Relaxed structures: LaAgO2

In LaAgO2 at 10 GPa, every Ag atom was replaced by Na, K, Rb or Au. Each began in the structure of LaAgO2, and the atoms and the lattice relaxed at 10 GPa within its symmetry.

LaAgO2 (R-3m), at 10 GPa, relaxed in revPBE+D3(BJ) (VASP):
{"group": "R-3m", "cell": {"a": 3.663, "c": 18.221}, "sites": [["Ag", "3a", 0, 0, 0], ["La", "3b", 0, 0, 0.5], ["O", "6c", 0, 0, 0.1096]]}

LaAgO2 (R-3m), at 10 GPa, relaxed in r2SCAN (our DFT code):
{"group": "R-3m", "cell": {"a": 3.695, "c": 18.119}, "sites": [["Ag", "3a", 0, 0, 0], ["La", "3b", 0, 0, 0.5], ["O", "6c", 0, 0, 0.1098]]}

LaAgO2 (R-3m), at 10 GPa, relaxed in AM05 (SIESTA):
{"group": "R-3m", "cell": {"a": 3.695, "c": 18.041}, "sites": [["Ag", "3a", 0, 0, 0], ["La", "3b", 0, 0, 0.5], ["O", "6c", 0, 0, 0.1104]]}

LaNaO2 (R-3m), at 10 GPa, relaxed in PBEsol (our DFT code):
{"group": "R-3m", "cell": {"a": 3.606, "c": 18.944}, "sites": [["La", "3b", 0, 0, 0.5], ["Na", "3a", 0, 0, 0], ["O", "6c", 0, 0, 0.1076]]}

LaNaO2 (R-3m), at 10 GPa, relaxed in revPBE+D3(BJ) (VASP):
{"group": "R-3m", "cell": {"a": 3.602, "c": 19.162}, "sites": [["La", "3b", 0, 0, 0.5], ["Na", "3a", 0, 0, 0], ["O", "6c", 0, 0, 0.1068]]}

LaNaO2 (R-3m), at 10 GPa, relaxed in AM05 (SIESTA):
{"group": "R-3m", "cell": {"a": 3.624, "c": 19.067}, "sites": [["La", "3b", 0, 0, 0.5], ["Na", "3a", 0, 0, 0], ["O", "6c", 0, 0, 0.1076]]}

LaKO2 (R-3m), at 10 GPa, relaxed in PBEsol (our DFT code):
{"group": "R-3m", "cell": {"a": 3.593, "c": 20.774}, "sites": [["K", "3a", 0, 0, 0], ["La", "3b", 0, 0, 0.5], ["O", "6c", 0, 0, 0.1117]]}

LaKO2 (R-3m), at 10 GPa, relaxed in revPBE+D3(BJ) (VASP):
{"group": "R-3m", "cell": {"a": 3.589, "c": 21.031}, "sites": [["K", "3a", 0, 0, 0], ["La", "3b", 0, 0, 0.5], ["O", "6c", 0, 0, 0.111]]}

LaKO2 (R-3m), at 10 GPa, relaxed in AM05 (SIESTA):
{"group": "R-3m", "cell": {"a": 3.614, "c": 20.841}, "sites": [["K", "3a", 0, 0, 0], ["La", "3b", 0, 0, 0.5], ["O", "6c", 0, 0, 0.1117]]}

LaRbO2 (R-3m), at 10 GPa, relaxed in PBEsol (our DFT code):
{"group": "R-3m", "cell": {"a": 3.592, "c": 21.511}, "sites": [["La", "3b", 0, 0, 0.5], ["O", "6c", 0, 0, 0.1135], ["Rb", "3a", 0, 0, 0]]}

LaRbO2 (R-3m), at 10 GPa, relaxed in revPBE+D3(BJ) (VASP):
{"group": "R-3m", "cell": {"a": 3.596, "c": 21.758}, "sites": [["La", "3b", 0, 0, 0.5], ["O", "6c", 0, 0, 0.1129], ["Rb", "3a", 0, 0, 0]]}

LaRbO2 (R-3m), at 10 GPa, relaxed in AM05 (SIESTA):
{"group": "R-3m", "cell": {"a": 3.616, "c": 21.597}, "sites": [["La", "3b", 0, 0, 0.5], ["O", "6c", 0, 0, 0.1136], ["Rb", "3a", 0, 0, 0]]}

LaAuO2 (R-3m), at 10 GPa, relaxed in PBEsol (our DFT code):
{"group": "R-3m", "cell": {"a": 3.73, "c": 17.405}, "sites": [["Au", "3a", 0, 0, 0], ["La", "3b", 0, 0, 0.5], ["O", "6c", 0, 0, 0.1123]]}

LaAuO2 (R-3m), at 10 GPa, relaxed in revPBE+D3(BJ) (VASP):
{"group": "R-3m", "cell": {"a": 3.721, "c": 17.703}, "sites": [["Au", "3a", 0, 0, 0], ["La", "3b", 0, 0, 0.5], ["O", "6c", 0, 0, 0.1117]]}

LaAuO2 (R-3m), at 10 GPa, relaxed in r2SCAN (our DFT code):
{"group": "R-3m", "cell": {"a": 3.757, "c": 17.566}, "sites": [["Au", "3a", 0, 0, 0], ["La", "3b", 0, 0, 0.5], ["O", "6c", 0, 0, 0.112]]}

LaAuO2 (R-3m), at 10 GPa, relaxed in AM05 (SIESTA):
{"group": "R-3m", "cell": {"a": 3.743, "c": 17.566}, "sites": [["Au", "3a", 0, 0, 0], ["La", "3b", 0, 0, 0.5], ["O", "6c", 0, 0, 0.1123]]}
